Relaxed structures: GeC

Biaxial strain was applied to GeC in the (0001) plane. Positive strain is tensile. The atoms and the rest of the lattice relaxed, so that the only stress is the imposed one.

GeC (P3m1), relaxed in r2SCAN (our DFT code):
{"group": "P3m1", "cell": {"a": 3.226, "c": 26.423}, "sites": [["C", "1a", 0, 0, 0.2747], ["C", "1a", 0, 0, 0.4748], ["C", "1a", 0, 0, 0.6749], ["C", "1a", 0, 0, 0.8751], ["C", "1b", "1/3", "2/3", 0.0752], ["C", "1b", "1/3", "2/3", 0.3751], ["C", "1b", "1/3", "2/3", 0.7752], ["C", "1c", "2/3", "1/3", 0.175], ["C", "1c", "2/3", "1/3", 0.5752], ["C", "1c", "2/3", "1/3", 0.9748], ["Ge", "1a", 0, 0, 0.1999], ["Ge", "1a", 0, 0, 0.4], ["Ge", "1a", 0, 0, 0.6001], ["Ge", "1a", 0, 0, 0.8002], ["Ge", "1b", "1/3", "2/3", 0.2999], ["Ge", "1b", "1/3", "2/3", 0.7], ["Ge", "1b", "1/3", "2/3", 0.9999], ["Ge", "1c", "2/3", "1/3", 0.1001], ["Ge", "1c", "2/3", "1/3", 0.4999], ["Ge", "1c", "2/3", "1/3", 0.9]]}

GeC (P3m1), relaxed in PBEsol+D3(BJ) (VASP):
{"group": "P3m1", "cell": {"a": 3.227, "c": 26.43}, "sites": [["C", "1a", 0, 0, 0.2748], ["C", "1a", 0, 0, 0.4748], ["C", "1a", 0, 0, 0.6749], ["C", "1a", 0, 0, 0.875], ["C", "1b", "1/3", "2/3", 0.0751], ["C", "1b", "1/3", "2/3", 0.3751], ["C", "1b", "1/3", "2/3", 0.7752], ["C", "1c", "2/3", "1/3", 0.175], ["C", "1c", "2/3", "1/3", 0.5751], ["C", "1c", "2/3", "1/3", 0.9748], ["Ge", "1a", 0, 0, 0.1999], ["Ge", "1a", 0, 0, 0.4], ["Ge", "1a", 0, 0, 0.6001], ["Ge", "1a", 0, 0, 0.8002], ["Ge", "1b", "1/3", "2/3", 0.2999], ["Ge", "1b", "1/3", "2/3", 0.7], ["Ge", "1b", "1/3", "2/3", 0], ["Ge", "1c", "2/3", "1/3", 0.1001], ["Ge", "1c", "2/3", "1/3", 0.5], ["Ge", "1c", "2/3", "1/3", 0.9]]}

GeC (P3m1), -1.5% biaxial strain in the (0001) plane, relaxed in r2SCAN (our DFT code):
{"group": "P3m1", "cell": {"a": 3.177, "c": 26.51}, "sites": [["C", "1a", 0, 0, 0.2746], ["C", "1a", 0, 0, 0.4746], ["C", "1a", 0, 0, 0.6747], ["C", "1a", 0, 0, 0.8748], ["C", "1b", "1/3", "2/3", 0.0749], ["C", "1b", "1/3", "2/3", 0.3749], ["C", "1b", "1/3", "2/3", 0.775], ["C", "1c", "2/3", "1/3", 0.1748], ["C", "1c", "2/3", "1/3", 0.5749], ["C", "1c", "2/3", "1/3", 0.9746], ["Ge", "1a", 0, 0, 0.2001], ["Ge", "1a", 0, 0, 0.4002], ["Ge", "1a", 0, 0, 0.6003], ["Ge", "1a", 0, 0, 0.8004], ["Ge", "1b", "1/3", "2/3", 0.0001], ["Ge", "1b", "1/3", "2/3", 0.3001], ["Ge", "1b", "1/3", "2/3", 0.7002], ["Ge", "1c", "2/3", "1/3", 0.1003], ["Ge", "1c", "2/3", "1/3", 0.5001], ["Ge", "1c", "2/3", "1/3", 0.9002]]}

GeC (P3m1), -1.5% biaxial strain in the (0001) plane, relaxed in PBEsol (our DFT code):
{"group": "P3m1", "cell": {"a": 3.175, "c": 26.5}, "sites": [["C", "1a", 0, 0, 0.2746], ["C", "1a", 0, 0, 0.4746], ["C", "1a", 0, 0, 0.6747], ["C", "1a", 0, 0, 0.8748], ["C", "1b", "1/3", "2/3", 0.0749], ["C", "1b", "1/3", "2/3", 0.3749], ["C", "1b", "1/3", "2/3", 0.775], ["C", "1c", "2/3", "1/3", 0.1748], ["C", "1c", "2/3", "1/3", 0.5749], ["C", "1c", "2/3", "1/3", 0.9746], ["Ge", "1a", 0, 0, 0.2002], ["Ge", "1a", 0, 0, 0.4002], ["Ge", "1a", 0, 0, 0.6003], ["Ge", "1a", 0, 0, 0.8004], ["Ge", "1b", "1/3", "2/3", 0.0002], ["Ge", "1b", "1/3", "2/3", 0.3001], ["Ge", "1b", "1/3", "2/3", 0.7002], ["Ge", "1c", "2/3", "1/3", 0.1003], ["Ge", "1c", "2/3", "1/3", 0.5002], ["Ge", "1c", "2/3", "1/3", 0.9002]]}

GeC (P3m1), -1.5% biaxial strain in the (0001) plane, relaxed in PBEsol+D3(BJ) (VASP):
{"group": "P3m1", "cell": {"a": 3.179, "c": 26.543}, "sites": [["C", "1a", 0, 0, 0.2746], ["C", "1a", 0, 0, 0.4746], ["C", "1a", 0, 0, 0.6747], ["C", "1a", 0, 0, 0.8748], ["C", "1b", "1/3", "2/3", 0.0749], ["C", "1b", "1/3", "2/3", 0.3748], ["C", "1b", "1/3", "2/3", 0.7749], ["C", "1c", "2/3", "1/3", 0.1747], ["C", "1c", "2/3", "1/3", 0.5749], ["C", "1c", "2/3", "1/3", 0.9746], ["Ge", "1a", 0, 0, 0.2002], ["Ge", "1a", 0, 0, 0.4003], ["Ge", "1a", 0, 0, 0.6003], ["Ge", "1a", 0, 0, 0.8004], ["Ge", "1b", "1/3", "2/3", 0.0002], ["Ge", "1b", "1/3", "2/3", 0.3001], ["Ge", "1b", "1/3", "2/3", 0.7003], ["Ge", "1c", "2/3", "1/3", 0.1003], ["Ge", "1c", "2/3", "1/3", 0.5002], ["Ge", "1c", "2/3", "1/3", 0.9002]]}

GeC (P3m1), -3% biaxial strain in the (0001) plane, relaxed in r2SCAN (our DFT code):
{"group": "P3m1", "cell": {"a": 3.129, "c": 26.604}, "sites": [["C", "1a", 0, 0, 0.2744], ["C", "1a", 0, 0, 0.4744], ["C", "1a", 0, 0, 0.6745], ["C", "1a", 0, 0, 0.8746], ["C", "1b", "1/3", "2/3", 0.0747], ["C", "1b", "1/3", "2/3", 0.3746], ["C", "1b", "1/3", "2/3", 0.7747], ["C", "1c", "2/3", "1/3", 0.1746], ["C", "1c", "2/3", "1/3", 0.5747], ["C", "1c", "2/3", "1/3", 0.9744], ["Ge", "1a", 0, 0, 0.2004], ["Ge", "1a", 0, 0, 0.4005], ["Ge", "1a", 0, 0, 0.6005], ["Ge", "1a", 0, 0, 0.8006], ["Ge", "1b", "1/3", "2/3", 0.0004], ["Ge", "1b", "1/3", "2/3", 0.3003], ["Ge", "1b", "1/3", "2/3", 0.7004], ["Ge", "1c", "2/3", "1/3", 0.1005], ["Ge", "1c", "2/3", "1/3", 0.5004], ["Ge", "1c", "2/3", "1/3", 0.9004]]}

GeC (P3m1), -3% biaxial strain in the (0001) plane, relaxed in PBEsol (our DFT code):
{"group": "P3m1", "cell": {"a": 3.127, "c": 26.606}, "sites": [["C", "1a", 0, 0, 0.2744], ["C", "1a", 0, 0, 0.4744], ["C", "1a", 0, 0, 0.6744], ["C", "1a", 0, 0, 0.8746], ["C", "1b", "1/3", "2/3", 0.0746], ["C", "1b", "1/3", "2/3", 0.3746], ["C", "1b", "1/3", "2/3", 0.7747], ["C", "1c", "2/3", "1/3", 0.1745], ["C", "1c", "2/3", "1/3", 0.5746], ["C", "1c", "2/3", "1/3", 0.9744], ["Ge", "1a", 0, 0, 0.2004], ["Ge", "1a", 0, 0, 0.4005], ["Ge", "1a", 0, 0, 0.6005], ["Ge", "1a", 0, 0, 0.8006], ["Ge", "1b", "1/3", "2/3", 0.0004], ["Ge", "1b", "1/3", "2/3", 0.3004], ["Ge", "1b", "1/3", "2/3", 0.7005], ["Ge", "1c", "2/3", "1/3", 0.1006], ["Ge", "1c", "2/3", "1/3", 0.5004], ["Ge", "1c", "2/3", "1/3", 0.9005]]}

GeC (P3m1), -3% biaxial strain in the (0001) plane, relaxed in PBEsol+D3(BJ) (VASP):
{"group": "P3m1", "cell": {"a": 3.131, "c": 26.666}, "sites": [["C", "1a", 0, 0, 0.2743], ["C", "1a", 0, 0, 0.4743], ["C", "1a", 0, 0, 0.6744], ["C", "1a", 0, 0, 0.8745], ["C", "1b", "1/3", "2/3", 0.0746], ["C", "1b", "1/3", "2/3", 0.3745], ["C", "1b", "1/3", "2/3", 0.7746], ["C", "1c", "2/3", "1/3", 0.1744], ["C", "1c", "2/3", "1/3", 0.5746], ["C", "1c", "2/3", "1/3", 0.9743], ["Ge", "1a", 0, 0, 0.2005], ["Ge", "1a", 0, 0, 0.4006], ["Ge", "1a", 0, 0, 0.6006], ["Ge", "1a", 0, 0, 0.8007], ["Ge", "1b", "1/3", "2/3", 0.0005], ["Ge", "1b", "1/3", "2/3", 0.3004], ["Ge", "1b", "1/3", "2/3", 0.7005], ["Ge", "1c", "2/3", "1/3", 0.1006], ["Ge", "1c", "2/3", "1/3", 0.5005], ["Ge", "1c", "2/3", "1/3", 0.9005]]}

GeC (P3m1), -4.5% biaxial strain in the (0001) plane, relaxed in r2SCAN (our DFT code):
{"group": "P3m1", "cell": {"a": 3.081, "c": 26.705}, "sites": [["C", "1a", 0, 0, 0.2742], ["C", "1a", 0, 0, 0.4742], ["C", "1a", 0, 0, 0.6742], ["C", "1a", 0, 0, 0.8743], ["C", "1b", "1/3", "2/3", 0.0744], ["C", "1b", "1/3", "2/3", 0.3744], ["C", "1b", "1/3", "2/3", 0.7745], ["C", "1c", "2/3", "1/3", 0.1743], ["C", "1c", "2/3", "1/3", 0.5744], ["C", "1c", "2/3", "1/3", 0.9742], ["Ge", "1a", 0, 0, 0.2006], ["Ge", "1a", 0, 0, 0.4007], ["Ge", "1a", 0, 0, 0.6008], ["Ge", "1a", 0, 0, 0.8008], ["Ge", "1b", "1/3", "2/3", 0.0006], ["Ge", "1b", "1/3", "2/3", 0.3006], ["Ge", "1b", "1/3", "2/3", 0.7007], ["Ge", "1c", "2/3", "1/3", 0.1008], ["Ge", "1c", "2/3", "1/3", 0.5006], ["Ge", "1c", "2/3", "1/3", 0.9007]]}

GeC (P3m1), -4.5% biaxial strain in the (0001) plane, relaxed in PBEsol (our DFT code):
{"group": "P3m1", "cell": {"a": 3.079, "c": 26.72}, "sites": [["C", "1a", 0, 0, 0.2741], ["C", "1a", 0, 0, 0.4741], ["C", "1a", 0, 0, 0.6742], ["C", "1a", 0, 0, 0.8743], ["C", "1b", "1/3", "2/3", 0.0743], ["C", "1b", "1/3", "2/3", 0.3743], ["C", "1b", "1/3", "2/3", 0.7744], ["C", "1c", "2/3", "1/3", 0.1742], ["C", "1c", "2/3", "1/3", 0.5743], ["C", "1c", "2/3", "1/3", 0.9741], ["Ge", "1a", 0, 0, 0.2007], ["Ge", "1a", 0, 0, 0.4008], ["Ge", "1a", 0, 0, 0.6008], ["Ge", "1a", 0, 0, 0.8009], ["Ge", "1b", "1/3", "2/3", 0.0007], ["Ge", "1b", "1/3", "2/3", 0.3007], ["Ge", "1b", "1/3", "2/3", 0.7007], ["Ge", "1c", "2/3", "1/3", 0.1008], ["Ge", "1c", "2/3", "1/3", 0.5007], ["Ge", "1c", "2/3", "1/3", 0.9008]]}

GeC (P3m1), -4.5% biaxial strain in the (0001) plane, relaxed in PBEsol+D3(BJ) (VASP):
{"group": "P3m1", "cell": {"a": 3.082, "c": 26.797}, "sites": [["C", "1a", 0, 0, 0.274], ["C", "1a", 0, 0, 0.4741], ["C", "1a", 0, 0, 0.6741], ["C", "1a", 0, 0, 0.8742], ["C", "1b", "1/3", "2/3", 0.0742], ["C", "1b", "1/3", "2/3", 0.3742], ["C", "1b", "1/3", "2/3", 0.7743], ["C", "1c", "2/3", "1/3", 0.1741], ["C", "1c", "2/3", "1/3", 0.5742], ["C", "1c", "2/3", "1/3", 0.974], ["Ge", "1a", 0, 0, 0.2008], ["Ge", "1a", 0, 0, 0.4009], ["Ge", "1a", 0, 0, 0.6009], ["Ge", "1a", 0, 0, 0.8009], ["Ge", "1b", "1/3", "2/3", 0.0008], ["Ge", "1b", "1/3", "2/3", 0.3008], ["Ge", "1b", "1/3", "2/3", 0.7008], ["Ge", "1c", "2/3", "1/3", 0.1009], ["Ge", "1c", "2/3", "1/3", 0.5008], ["Ge", "1c", "2/3", "1/3", 0.9008]]}

GeC (P3m1), -4.5% biaxial strain in the (0001) plane, relaxed in r2SCAN+D3(BJ) (our DFT code):
{"group": "P3m1", "cell": {"a": 3.071, "c": 26.627}, "sites": [["C", "1a", 0, 0, 0.2741], ["C", "1a", 0, 0, 0.4742], ["C", "1a", 0, 0, 0.6742], ["C", "1a", 0, 0, 0.8743], ["C", "1b", "1/3", "2/3", 0.0744], ["C", "1b", "1/3", "2/3", 0.3743], ["C", "1b", "1/3", "2/3", 0.7744], ["C", "1c", "2/3", "1/3", 0.1743], ["C", "1c", "2/3", "1/3", 0.5744], ["C", "1c", "2/3", "1/3", 0.9742], ["Ge", "1a", 0, 0, 0.2007], ["Ge", "1a", 0, 0, 0.4007], ["Ge", "1a", 0, 0, 0.6008], ["Ge", "1a", 0, 0, 0.8008], ["Ge", "1b", "1/3", "2/3", 0.0007], ["Ge", "1b", "1/3", "2/3", 0.3006], ["Ge", "1b", "1/3", "2/3", 0.7007], ["Ge", "1c", "2/3", "1/3", 0.1008], ["Ge", "1c", "2/3", "1/3", 0.5007], ["Ge", "1c", "2/3", "1/3", 0.9007]]}

GeC (P3m1), -4.5% biaxial strain in the (0001) plane, other dimensions held, relaxed in r2SCAN (our DFT code):
{"group": "P3m1", "cell": {"a": 3.081, "c": 26.423}, "sites": [["C", "1a", 0, 0, 0.2742], ["C", "1a", 0, 0, 0.4743], ["C", "1a", 0, 0, 0.6743], ["C", "1a", 0, 0, 0.8744], ["C", "1b", "1/3", "2/3", 0.0745], ["C", "1b", "1/3", "2/3", 0.3745], ["C", "1b", "1/3", "2/3", 0.7746], ["C", "1c", "2/3", "1/3", 0.1744], ["C", "1c", "2/3", "1/3", 0.5745], ["C", "1c", "2/3", "1/3", 0.9743], ["Ge", "1a", 0, 0, 0.2006], ["Ge", "1a", 0, 0, 0.4006], ["Ge", "1a", 0, 0, 0.6007], ["Ge", "1a", 0, 0, 0.8007], ["Ge", "1b", "1/3", "2/3", 0.0005], ["Ge", "1b", "1/3", "2/3", 0.3005], ["Ge", "1b", "1/3", "2/3", 0.7006], ["Ge", "1c", "2/3", "1/3", 0.1007], ["Ge", "1c", "2/3", "1/3", 0.5006], ["Ge", "1c", "2/3", "1/3", 0.9006]]}

GeC (P3m1), -4.5% biaxial strain in the (0001) plane, other dimensions held, relaxed in PBEsol (our DFT code):
{"group": "P3m1", "cell": {"a": 3.079, "c": 26.402}, "sites": [["C", "1a", 0, 0, 0.2742], ["C", "1a", 0, 0, 0.4742], ["C", "1a", 0, 0, 0.6743], ["C", "1a", 0, 0, 0.8744], ["C", "1b", "1/3", "2/3", 0.0745], ["C", "1b", "1/3", "2/3", 0.3744], ["C", "1b", "1/3", "2/3", 0.7745], ["C", "1c", "2/3", "1/3", 0.1743], ["C", "1c", "2/3", "1/3", 0.5745], ["C", "1c", "2/3", "1/3", 0.9742], ["Ge", "1a", 0, 0, 0.2006], ["Ge", "1a", 0, 0, 0.4007], ["Ge", "1a", 0, 0, 0.6007], ["Ge", "1a", 0, 0, 0.8008], ["Ge", "1b", "1/3", "2/3", 0.0006], ["Ge", "1b", "1/3", "2/3", 0.3006], ["Ge", "1b", "1/3", "2/3", 0.7006], ["Ge", "1c", "2/3", "1/3", 0.1007], ["Ge", "1c", "2/3", "1/3", 0.5006], ["Ge", "1c", "2/3", "1/3", 0.9006]]}

GeC (P3m1), -4.5% biaxial strain in the (0001) plane, other dimensions held, relaxed in PBEsol+D3(BJ) (VASP):
{"group": "P3m1", "cell": {"a": 3.082, "c": 26.43}, "sites": [["C", "1a", 0, 0, 0.2741], ["C", "1a", 0, 0, 0.4742], ["C", "1a", 0, 0, 0.6742], ["C", "1a", 0, 0, 0.8743], ["C", "1b", "1/3", "2/3", 0.0744], ["C", "1b", "1/3", "2/3", 0.3744], ["C", "1b", "1/3", "2/3", 0.7744], ["C", "1c", "2/3", "1/3", 0.1743], ["C", "1c", "2/3", "1/3", 0.5744], ["C", "1c", "2/3", "1/3", 0.9742], ["Ge", "1a", 0, 0, 0.2007], ["Ge", "1a", 0, 0, 0.4007], ["Ge", "1a", 0, 0, 0.6008], ["Ge", "1a", 0, 0, 0.8008], ["Ge", "1b", "1/3", "2/3", 0.0007], ["Ge", "1b", "1/3", "2/3", 0.3006], ["Ge", "1b", "1/3", "2/3", 0.7007], ["Ge", "1c", "2/3", "1/3", 0.1008], ["Ge", "1c", "2/3", "1/3", 0.5007], ["Ge", "1c", "2/3", "1/3", 0.9007]]}
